Relaxed structures: K2Ti2O5

In K2Ti2O5, every K atom was replaced by Na or Cs. Each began in the structure of K2Ti2O5, and the atoms and the lattice relaxed within its symmetry.

K2Ti2O5 (C2/m), relaxed in r2SCAN-L (VASP):
{"group": "C2/m", "cell": {"a": 11.362, "b": 3.794, "c": 6.602, "beta": 99.83}, "sites": [["K", "4i", 0.0966, 0.5, 0.3486], ["O", "2a", 0, 0, 0], ["O", "4i", 0.1264, 0, 0.6412], ["O", "4i", 0.1772, 0.5, 0.9841], ["Ti", "4i", 0.1478, 0, 0.9057]]}

K2Ti2O5 (C2/m), relaxed in r2SCAN+D3(BJ) (our DFT code):
{"group": "C2/m", "cell": {"a": 11.301, "b": 3.782, "c": 6.553, "beta": 99.89}, "sites": [["K", "4i", 0.0962, 0.5, 0.3484], ["O", "2a", 0, 0, 0], ["O", "4i", 0.1267, 0, 0.6405], ["O", "4i", 0.177, 0.5, 0.9835], ["Ti", "4i", 0.1479, 0, 0.9051]]}

Na2Ti2O5 (C2/m), relaxed in r2SCAN (our DFT code):
{"group": "C2/m", "cell": {"a": 11.723, "b": 3.654, "c": 5.736, "beta": 99.07}, "sites": [["Na", "4i", 0.0995, 0.5, 0.3513], ["O", "2a", 0, 0, 0], ["O", "4i", 0.126, 0, 0.5968], ["O", "4i", 0.1785, 0.5, 0.0078], ["Ti", "4i", 0.1459, 0, 0.898]]}

Na2Ti2O5 (C2/m), relaxed in PBEsol (our DFT code):
{"group": "C2/m", "cell": {"a": 11.621, "b": 3.661, "c": 5.78, "beta": 98.92}, "sites": [["Na", "4i", 0.1057, 0.5, 0.3569], ["O", "2a", 0, 0, 0], ["O", "4i", 0.1283, 0, 0.5987], ["O", "4i", 0.1782, 0.5, 0.0047], ["Ti", "4i", 0.1462, 0, 0.8979]]}

Cs2Ti2O5 (C2/m), relaxed in PBEsol (our DFT code):
{"group": "C2/m", "cell": {"a": 11.365, "b": 3.827, "c": 7.405, "beta": 101.21}, "sites": [["Cs", "4i", 0.1028, 0.5, 0.3487], ["O", "2a", 0, 0, 0], ["O", "4i", 0.1191, 0, 0.6811], ["O", "4i", 0.178, 0.5, 0.9819], ["Ti", "4i", 0.1468, 0, 0.9174]]}

Cs2Ti2O5 (C2/m), relaxed in r2SCAN-L (VASP):
{"group": "C2/m", "cell": {"a": 11.412, "b": 3.853, "c": 7.487, "beta": 101.24}, "sites": [["Cs", "4i", 0.1044, 0.5, 0.3494], ["O", "2a", 0, 0, 0], ["O", "4i", 0.1192, 0, 0.6823], ["O", "4i", 0.1783, 0.5, 0.98], ["Ti", "4i", 0.1466, 0, 0.9174]]}

Cs2Ti2O5 (C2/m), relaxed in r2SCAN+D3(BJ) (our DFT code):
{"group": "C2/m", "cell": {"a": 11.378, "b": 3.835, "c": 7.449, "beta": 101.43}, "sites": [["Cs", "4i", 0.105, 0.5, 0.3508], ["O", "2a", 0, 0, 0], ["O", "4i", 0.1186, 0, 0.6827], ["O", "4i", 0.1781, 0.5, 0.9808], ["Ti", "4i", 0.1464, 0, 0.9175]]}
